W4SeS3Te4 (Cm)

This crystal was built from MoSeTe (Pm; itself made from MoSe2 by substitution) by replacing Mo by W, then replacing 75% of the Se by S in an ordered pattern.

Structure relaxed by r2SCAN+D3(BJ) in our DFT code. Relaxed separately: the hybrid HSE06+D3(BJ) (our DFT code) and rVV10 (our DFT code).

Computing times, on virtual CPUs of a shared AMD EPYC server
Method | k-points | One run
r2SCAN+D3(BJ) (our DFT code) | 4×4×4 | 1.7 min on 1 CPU
rVV10 (our DFT code) | 4×4×4 | 66 s on 1 CPU
SCAN (VASP) | 4×4×4 | not given
HSE06+D3(BJ) (our DFT code) | 3×3×3 | 73 s on 2 CPUs
One run is the wall time to compute the 12-atom cell from scratch, at fixed geometry with those k-points, plus any analysis of its bands, orbitals and charges, which differs between methods. Semilocal runs correct the energies, forces and stresses of HSE06+D3(BJ) (our DFT code) for a coarse k-mesh, and a single run's time leaves them out.

Spin-orbit coupling is left out of the properties listed below, though the crystal holds Te and W. The formation energy's elemental references include the S8 molecule. HSE06+D3(BJ) (our DFT code): In tests on layered crystals, this functional made a layer's own lattice about 1% too small, and put the layers about 3% too close. The HSE06+D3(BJ) k-mesh is coarse, which can put its gap about 0.05 eV off.

The crystal is monoclinic (Cm). Its primitive cell in extended XYZ format, in Å:
12
Lattice="-5.7629 3.3582 -0.2427 5.7629 3.3582 0.2427 1.6431 -3.3582 -6.966" pbc="T T T"
S 1.985 3.364 -1.38
S -3.778 3.353 -1.623
S 0.628 1.679 -5.579
Se 0.628 -1.679 -5.423
W -1.936 3.378 -0.093
W 3.827 3.338 0.149
W 0.993 1.679 0.027
W 0.962 5.037 0.03
Te -2.293 -0.002 -5.213
Te 3.47 0.002 -4.97
Te -0.876 1.679 -1.945
Te 4.884 1.679 -1.736

At 0 K, r2SCAN+D3(BJ) finds no imaginary vibration at the zone centre.

Property | r2SCAN+D3(BJ) | HSE06+D3(BJ) | rVV10
Band gap (eV) | 1.09 | 1.26 | 0.87
Formation energy (eV/atom) | −0.466 | −0.490 | −0.356
Volume per atom (Å³) | 22.69 | 20.76 | 23.53
Bulk modulus (GPa) | n/a | 63 | 44
Harmonic-mean hole mass (m_e) | 1.16 | 1.08 | 1.25
Shear modulus (GPa) | n/a | 44 | 24

In r2SCAN+D3(BJ) the gap is indirect; the valence edge is mainly W d.